Computed properties of TlAlCl2F4 (C2/m)

TlAlCl2F4 was derived from TlGaF6 (R-3) by replacing 33.3% of the F by Cl in an ordered pattern, then replacing Ga by Al.

How was it computed?
Our DFT code relaxed the cell in r2SCAN, with our DFT code's soft PAW datasets, plane waves to 500 eV, Gaussian smearing of 0.02 eV. That geometry also served for the hybrid HSE06 (VASP). A copy was also relaxed with PBEsol (our DFT code).

Computing times, on virtual CPUs of a shared AMD EPYC server
Method | k-points | One run
r2SCAN (our DFT code) | 6×6×6 | 46 s on 1 CPU
PBEsol (our DFT code) | 6×6×6 | 29 s on 1 CPU
TASK (GPAW) | 6×6×6 | not given
TASK (VASP) | 6×6×6 | not given
HSE06 (VASP) | 3×3×3 | not given
CAM-B3LYP (our DFT code) | 3×3×3 | 30 s on 1 CPU
One run is the wall time to compute the 8-atom cell from scratch, at fixed geometry with those k-points, plus any analysis of its bands, orbitals and charges, which differs between methods.

Spin-orbit coupling is left out of the properties listed below, though the crystal holds Tl.

What does the calculation predict?
Property | Method and value
Band gap (eV) | r2SCAN gives 1.93, HSE06 gives 2.95, PBEsol gives 1.44
Formation energy (eV/atom) | r2SCAN gives −2.356, PBEsol gives −2.137
Volume per atom (Å³) | r2SCAN gives 16.05, PBEsol gives 16.24
Mean static permittivity | r2SCAN gives 9.5, PBEsol gives 9.4
Bulk modulus (GPa) | PBEsol gives 25

In r2SCAN the gap is indirect; the valence edge is mainly Cl p; the conduction edge is mainly Tl s and Cl p. CAM-B3LYP typically makes a semiconductor's gap 2.5 eV too wide. The hybrid CAM-B3LYP in our DFT code disagrees on the band gap, giving 5.91 eV.

What is known of its stability?
At 0 K, r2SCAN finds no imaginary vibration at the zone centre.

Where are the atoms?
The crystal is monoclinic (C2/m). Its primitive cell in extended XYZ format, in Å:
8
Lattice="2.5877 1.2736 5.0019 -3.1583 1.8213 5.1469 0.1982 -2.9214 5.0201" pbc="T T T"
F 1.39 0.456 6.884
F -1.763 -0.282 8.285
F -0.506 -1.007 6.238
F 0.134 1.181 8.931
Cl -0.907 -0.866 11.344
Cl 0.534 1.039 3.825
Al -0.186 0.087 7.584
Tl 0 0 0